Monoclinic PbCdSn2S4 from first principles

The starting structure is that of PbSnS2 (Pmc2_1), with 1/2 of the Pb replaced by Cd in one ordered arrangement.

Our DFT code relaxed the cell in r2SCAN+rVV10, with our DFT code's soft PAW datasets, plane waves to 500 eV, Gaussian smearing of 0.02 eV. That geometry also served for the hybrid HSE06 (VASP) and GLLB-SC (GPAW). A copy was also relaxed with rVV10 (our DFT code).

Computing times, on virtual CPUs of a shared AMD EPYC server
Method | k-points | One run
r2SCAN+rVV10 (our DFT code) | 6×6×2 | 65 s on 1 CPU
r2SCAN+rVV10 (VASP) | 6×6×2 | not given
rVV10 (our DFT code) | 6×6×2 | 32 s on 1 CPU
OFR2 (VASP) | 6×6×2 | not given
GLLB-SC (GPAW) | 6×6×2 | not given
HISS (our DFT code) | 5×5×2 | 60 s on 2 CPUs
HSE06 (VASP) | 5×5×2 | not given
One run is the wall time to compute the 8-atom cell from scratch, at fixed geometry with those k-points, plus any analysis of its bands, orbitals and charges, which differs between methods. Semilocal runs correct the energies, forces and stresses of HISS (our DFT code) and HSE06 (VASP) for a coarse k-mesh, and a single run's time leaves them out.

Spin-orbit coupling is left out of the properties listed below, though the crystal holds Pb. The formation energy's elemental references include the S8 molecule. The HSE06 k-mesh is coarse, which can put its gap about 0.1 eV off.

The crystal is monoclinic (Pm). Its primitive cell in POSCAR format:
PbCdSn2S4
1.0
4.1995 0 -0.2532
0 4.0359 0
-0.6811 0 11.3503
S Cd Sn Pb
4 1 2 1
Direct
0.1772 0 0.8495
0.9911 0 0.3895
0.3649 0.5 0.1496
0.5693 0.5 0.6419
0.9725 0 0.619
0.4262 0.5 0.3819
0.5842 0.5 0.866
0.9146 0 0.1027

Cd has 6 S at 2.62 to 3.21 Å.

Property | Method and value
Band gap (eV) | r2SCAN+rVV10 gives 0.23, HSE06 gives 0.40, rVV10 gives 0.30, GLLB-SC gives 0.43
Formation energy (eV/atom) | r2SCAN+rVV10 gives −0.627, rVV10 gives −0.613
Volume per atom (Å³) | r2SCAN+rVV10 gives 23.96, rVV10 gives 25.28
Bulk modulus (GPa) | rVV10 gives 36
Harmonic-mean electron mass (m_e) | HSE06 gives 0.214, rVV10 gives 0.191, GLLB-SC gives 0.234
Harmonic-mean hole mass (m_e) | HSE06 gives 0.22, GLLB-SC gives 0.25
Shear modulus (GPa) | rVV10 gives 17

At 0 K, rVV10 finds no imaginary vibration at the zone centre.